Crystal record: Sr4Pd8BiSb3 (Fmm2)

Sr4Pd8BiSb3 was built from SrPd2Bi (Pmmn) by replacing 75% of the Bi by Sb in an ordered pattern.

Structure relaxed by r2SCAN in our DFT code. Also run on that structure: the hybrid HSE06 (our DFT code). Relaxed separately: PBEsol (our DFT code) and the machine-learned potential PET-OMat-S.

Computing times, on virtual CPUs of a shared AMD EPYC server
Method | k-points | One run
r2SCAN (our DFT code) | 5×5×5 | 2.7 min on 2 CPUs
r2SCAN (VASP) | 5×5×5 | not given
PBEsol (our DFT code) | 5×5×5 | 3.3 min on 1 CPU
r2SCAN+SOC (our DFT code) | 5×5×5 | 2.8 min on 6 CPUs
HSE06 (our DFT code) | 5×5×5 | 2.1 min on 16 CPUs
PET-OMat-S | n/a | under 1 s on 1 CPU
One run is the wall time to compute the 16-atom cell from scratch, at fixed geometry with those k-points, plus any analysis of its bands, orbitals and charges, which differs between methods.

HSE06 tends to make a metal's bands too wide and its moments too large, so a GGA is often nearer to measurement. The density of states is a broadened average over interpolated bands, and can be 20% or more from the value at the Fermi level itself.

data_Sr4Pd8BiSb3
_symmetry_space_group_name_H-M 'Fmm2'
_symmetry_Int_Tables_number 42
_cell_length_a 9.406
_cell_length_b 14.3
_cell_length_c 11.399
_cell_angle_alpha 90
_cell_angle_beta 90
_cell_angle_gamma 90
loop_
_atom_site_label
_atom_site_fract_x
_atom_site_fract_y
_atom_site_fract_z
Sr1 0.2431 0 0.1768
Sr2 0 0.2465 0.3221
Pd1 0.2439 0.0999 0.4405
Pd2 0 0.3471 0.0667
Pd3 0 0.1509 0.0574
Sb1 0.25 0.25 0.0827
Sb2 0 0 0.4255
Bi1 0 0 0.901

Formation energy (eV/atom): r2SCAN gives −0.777, PBEsol gives −0.705, PET-OMat-S gives −0.713
Volume per atom (Å³): r2SCAN gives 23.96, PBEsol gives 23.20, PET-OMat-S gives 24.40
Bulk modulus (GPa): PET-OMat-S gives 45
Density of states within 0.4 eV of E_F (states/eV per atom): r2SCAN gives 0.42, HSE06 gives 0.33, PBEsol gives 0.46

It has no band gap in r2SCAN. It has none in HSE06 either.

At 0 K, PET-OMat-S finds no imaginary vibration at the zone centre.